Relaxed structures: Zn3Ga2O6

Biaxial strain was applied to Zn3Ga2O6 in the (0001) plane. Positive strain is tensile. Indices refer to the conventional cell of the ordered crystal (R3m). The atoms and the rest of the lattice relaxed, so that the only stress is the imposed one.

Zn3Ga2O6 (R3m), -1% biaxial strain in the (0001) plane, relaxed in PBE (VASP):
{"group": "R3m", "cell": {"a": 3.207, "c": 42.434}, "sites": [["Ga", "3a", 0, 0, 0.8639], ["Ga", "3a", 0, 0, 0.9986], ["O", "3a", 0, 0, 0.0854], ["O", "3a", 0, 0, 0.1973], ["O", "3a", 0, 0, 0.3091], ["O", "3a", 0, 0, 0.6883], ["O", "3a", 0, 0, 0.8159], ["O", "3a", 0, 0, 0.912], ["Zn", "3a", 0, 0, 0.1324], ["Zn", "3a", 0, 0, 0.262], ["Zn", "3a", 0, 0, 0.7353]]}

Zn3Ga2O6 (R3m), +1% biaxial strain in the (0001) plane, relaxed in PBE (VASP):
{"group": "R3m", "cell": {"a": 3.271, "c": 41.798}, "sites": [["Ga", "3a", 0, 0, 0.8639], ["Ga", "3a", 0, 0, 0.9987], ["O", "3a", 0, 0, 0.0851], ["O", "3a", 0, 0, 0.1971], ["O", "3a", 0, 0, 0.3092], ["O", "3a", 0, 0, 0.6881], ["O", "3a", 0, 0, 0.8155], ["O", "3a", 0, 0, 0.9122], ["Zn", "3a", 0, 0, 0.133], ["Zn", "3a", 0, 0, 0.2614], ["Zn", "3a", 0, 0, 0.7359]]}

Zn3Ga2O6 (R3m), +2% biaxial strain in the (0001) plane, relaxed in PBE (VASP):
{"group": "R3m", "cell": {"a": 3.304, "c": 41.477}, "sites": [["Ga", "3a", 0, 0, 0.8639], ["Ga", "3a", 0, 0, 0.9987], ["O", "3a", 0, 0, 0.085], ["O", "3a", 0, 0, 0.1971], ["O", "3a", 0, 0, 0.3092], ["O", "3a", 0, 0, 0.688], ["O", "3a", 0, 0, 0.8153], ["O", "3a", 0, 0, 0.9123], ["Zn", "3a", 0, 0, 0.1333], ["Zn", "3a", 0, 0, 0.2611], ["Zn", "3a", 0, 0, 0.7362]]}

Zn3Ga2O6 (R3m), +2% biaxial strain in the (0001) plane, other dimensions held, relaxed in PBE (VASP):
{"group": "R3m", "cell": {"a": 3.304, "c": 42.117}, "sites": [["Ga", "3a", 0, 0, 0.8639], ["Ga", "3a", 0, 0, 0.9986], ["O", "3a", 0, 0, 0.0852], ["O", "3a", 0, 0, 0.1971], ["O", "3a", 0, 0, 0.3091], ["O", "3a", 0, 0, 0.688], ["O", "3a", 0, 0, 0.8156], ["O", "3a", 0, 0, 0.9121], ["Zn", "3a", 0, 0, 0.1332], ["Zn", "3a", 0, 0, 0.2613], ["Zn", "3a", 0, 0, 0.736]]}
